Cu2ZnSiS3Te (Cc)

This crystal was modelled from Cu2ZnSiS3Te (Cm) by rearranging the S and Te atoms into a pattern of space group Cc.

Method
The geometry is from PBEsol (GPAW, 550 eV cutoff) under symmetry constraints. Single-point runs followed with G0W0@PBEsol (VASP). Values from the machine-learned potential PET-OMat-S follow a separate relaxation.

Computing times, on virtual CPUs of a shared Intel Xeon server
Method | k-points | One run
PBEsol (GPAW) | 4×4×4 | 6.2 min on 6 CPUs
r2SCAN (VASP) | 4×4×4 | not given
mTASK (VASP) | 4×4×4 | not given
B1WC (VASP) | 3×3×2 | not given
HSE06 (VASP) | 3×3×2 | not given
G0W0@PBEsol (VASP) | 2×2×2 | not given
evGW0@r2SCAN (VASP) | 2×2×1 | not given
PET-OMat-S | n/a | under 1 s on 1 CPU
One run is the wall time to compute the 16-atom cell from scratch, at fixed geometry with those k-points, plus any analysis of its bands, orbitals and charges, which differs between methods.

The relaxed crystal lies within 0.1 Å of the higher symmetry Ama2. In a test of crystals so near a higher symmetry, about one in twenty had stopped over 1 meV per atom short of its minimum. The G0W0@PBEsol gap is rough, as its basis and k-mesh aren't fully converged. Spin-orbit coupling is left out of the properties listed below, though the crystal holds Te. The formation energy's elemental references include the S8 molecule.

Structure
Monoclinic, Cc (No. 9), with a = 10.777 Å, b = 7.685 Å, c = 7.577 Å, β = 90.0°
Si 4a (0.4962, 0.246, 0.751)
S 4a (0.1154, 0.241, 0.485), 4a (0.3727, 0.019, 0.751), 4a (0.1155, 0.241, 0.018)
Te 4a (0.3565, 0.500, 0.250)
Cu 4a (0.2065, 0.500, 0.500), 4a (0.2468, 0.000, 0.501)
Zn 4a (0.4988, 0.230, 0.251)

Properties
Band gap (eV): PBEsol gives 0.14, G0W0@PBEsol gives 0.84
Formation energy (eV/atom): PBEsol gives −0.421, PET-OMat-S gives −0.403
Volume per atom (Å³): PBEsol gives 19.61, PET-OMat-S gives 20.44
Bulk modulus (GPa): PET-OMat-S gives 64

The PBEsol gap is so narrow that the bands may be crossed or inverted. The self-consistent evGW0@r2SCAN in the program VASP gives a band gap of 1.18 eV. mTASK in the program VASP disagrees on the band gap, giving 1.34 eV. The hybrid HSE06 in the program VASP disagrees on the band gap, giving 1.09 eV.

Stability
At 0 K, PET-OMat-S finds no imaginary vibration in a supercell of 64 atoms. In PBEsol another ordering, of space group Cm, lies 23 meV/atom lower.